Relaxed structures: LaPdZnGa2

In LaPdZnGa2, a fraction x of the Zn atoms was replaced by Hg. Every composition used one cell of 10 atoms with 2 of these sites, and the atoms and the lattice relaxed.

LaPdZnGa2 (F222), relaxed in r2SCAN (our DFT code):
{"group": "F222", "cell": {"a": 6.172, "b": 6.213, "c": 10.228}, "sites": [["Ga", "8g", 0, 0, 0.3769], ["La", "4a", 0, 0, 0], ["Pd", "4c", 0.25, 0.25, 0.25], ["Zn", "4d", 0.25, 0.25, 0.75]]}

LaPdZnGa2 (F222), relaxed in PBEsol (our DFT code):
{"group": "F222", "cell": {"a": 6.105, "b": 6.149, "c": 10.166}, "sites": [["Ga", "8g", 0, 0, 0.3776], ["La", "4a", 0, 0, 0], ["Pd", "4c", 0.25, 0.25, 0.25], ["Zn", "4d", 0.25, 0.25, 0.75]]}

LaPdZnGa2 (F222), relaxed in BEEF-vdW (VASP):
{"group": "F222", "cell": {"a": 6.25, "b": 6.288, "c": 10.369}, "sites": [["Ga", "8g", 0, 0, 0.3782], ["La", "4a", 0, 0, 0], ["Pd", "4c", 0.25, 0.25, 0.25], ["Zn", "4d", 0.25, 0.25, 0.75]]}

LaPdZnGa2 (F222), relaxed in r2SCAN+SOC (our DFT code):
{"group": "F222", "cell": {"a": 6.173, "b": 6.206, "c": 10.233}, "sites": [["Ga", "8g", 0, 0, 0.377], ["La", "4a", 0, 0, 0], ["Pd", "4c", 0.25, 0.25, 0.25], ["Zn", "4d", 0.25, 0.25, 0.75]]}

LaPdZnGa2 (F222), relaxed in HISS+SOC (our DFT code):
{"group": "F222", "cell": {"a": 6.202, "b": 6.23, "c": 10.192}, "sites": [["Ga", "8g", 0, 0, 0.377], ["La", "4a", 0, 0, 0], ["Pd", "4c", 0.25, 0.25, 0.25], ["Zn", "4d", 0.25, 0.25, 0.75]]}

LaPdZnGa2 (F222), relaxed in HSE06 (our DFT code):
{"group": "F222", "cell": {"a": 6.206, "b": 6.238, "c": 10.246}, "sites": [["Ga", "8g", 0, 0, 0.3771], ["La", "4a", 0, 0, 0], ["Pd", "4c", 0.25, 0.25, 0.25], ["Zn", "4d", 0.25, 0.25, 0.75]]}

La2Pd2ZnHgGa4 (C222), relaxed in PBEsol (our DFT code):
{"group": "C222", "cell": {"a": 6.212, "b": 10.276, "c": 6.174}, "sites": [["Ga", "8l", 0.2379, 0.3703, 0.2399], ["Hg", "2d", 0, 0, 0.5], ["La", "4k", 0.25, 0.25, 0.7487], ["Pd", "2a", 0, 0, 0], ["Pd", "2c", 0, 0.5, 0.5], ["Zn", "2b", 0, 0.5, 0]]}

La2Pd2ZnHgGa4 (C222), relaxed in BEEF-vdW (VASP):
{"group": "C222", "cell": {"a": 6.375, "b": 10.479, "c": 6.33}, "sites": [["Ga", "8l", 0.2359, 0.3694, 0.2401], ["Hg", "2d", 0, 0, 0.5], ["La", "4k", 0.25, 0.25, 0.7497], ["Pd", "2a", 0, 0, 0], ["Pd", "2c", 0, 0.5, 0.5], ["Zn", "2b", 0, 0.5, 0]]}

La2Pd2ZnHgGa4 (C222), relaxed in r2SCAN+SOC (our DFT code):
{"group": "C222", "cell": {"a": 6.273, "b": 10.339, "c": 6.234}, "sites": [["Ga", "8l", 0.2384, 0.3709, 0.2406], ["Hg", "2d", 0, 0, 0.5], ["La", "4k", 0.25, 0.25, 0.7484], ["Pd", "2a", 0, 0, 0], ["Pd", "2c", 0, 0.5, 0.5], ["Zn", "2b", 0, 0.5, 0]]}

La2Pd2ZnHgGa4 (C222), relaxed in HISS+SOC (our DFT code):
{"group": "C222", "cell": {"a": 6.287, "b": 10.316, "c": 6.246}, "sites": [["Ga", "8l", 0.2397, 0.3711, 0.2422], ["Hg", "2d", 0, 0, 0.5], ["La", "4k", 0.25, 0.25, 0.7487], ["Pd", "2a", 0, 0, 0], ["Pd", "2c", 0, 0.5, 0.5], ["Zn", "2b", 0, 0.5, 0]]}

La2Pd2ZnHgGa4 (C222), relaxed in HSE06 (our DFT code):
{"group": "C222", "cell": {"a": 6.3, "b": 10.366, "c": 6.259}, "sites": [["Ga", "8l", 0.239, 0.3709, 0.2416], ["Hg", "2d", 0, 0, 0.5], ["La", "4k", 0.25, 0.25, 0.7489], ["Pd", "2a", 0, 0, 0], ["Pd", "2c", 0, 0.5, 0.5], ["Zn", "2b", 0, 0.5, 0]]}

LaPdHgGa2 (F222), relaxed in r2SCAN (our DFT code):
{"group": "F222", "cell": {"a": 6.307, "b": 6.342, "c": 10.484}, "sites": [["Ga", "8g", 0, 0, 0.3818], ["Hg", "4d", 0.25, 0.25, 0.75], ["La", "4a", 0, 0, 0], ["Pd", "4c", 0.25, 0.25, 0.25]]}

LaPdHgGa2 (F222), relaxed in PBEsol (our DFT code):
{"group": "F222", "cell": {"a": 6.235, "b": 6.262, "c": 10.442}, "sites": [["Ga", "8g", 0, 0, 0.3823], ["Hg", "4d", 0.25, 0.25, 0.75], ["La", "4a", 0, 0, 0], ["Pd", "4c", 0.25, 0.25, 0.25]]}

LaPdHgGa2 (F222), relaxed in BEEF-vdW (VASP):
{"group": "F222", "cell": {"a": 6.402, "b": 6.43, "c": 10.673}, "sites": [["Ga", "8g", 0, 0, 0.3834], ["Hg", "4d", 0.25, 0.25, 0.75], ["La", "4a", 0, 0, 0], ["Pd", "4c", 0.25, 0.25, 0.25]]}

LaPdHgGa2 (F222), relaxed in r2SCAN+SOC (our DFT code):
{"group": "F222", "cell": {"a": 6.302, "b": 6.329, "c": 10.468}, "sites": [["Ga", "8g", 0, 0, 0.3815], ["Hg", "4d", 0.25, 0.25, 0.75], ["La", "4a", 0, 0, 0], ["Pd", "4c", 0.25, 0.25, 0.25]]}

LaPdHgGa2 (F222), relaxed in HISS+SOC (our DFT code):
{"group": "F222", "cell": {"a": 6.31, "b": 6.34, "c": 10.428}, "sites": [["Ga", "8g", 0, 0, 0.381], ["Hg", "4d", 0.25, 0.25, 0.75], ["La", "4a", 0, 0, 0], ["Pd", "4c", 0.25, 0.25, 0.25]]}

LaPdHgGa2 (F222), relaxed in HSE06 (our DFT code):
{"group": "F222", "cell": {"a": 6.327, "b": 6.356, "c": 10.488}, "sites": [["Ga", "8g", 0, 0, 0.3813], ["Hg", "4d", 0.25, 0.25, 0.75], ["La", "4a", 0, 0, 0], ["Pd", "4c", 0.25, 0.25, 0.25]]}
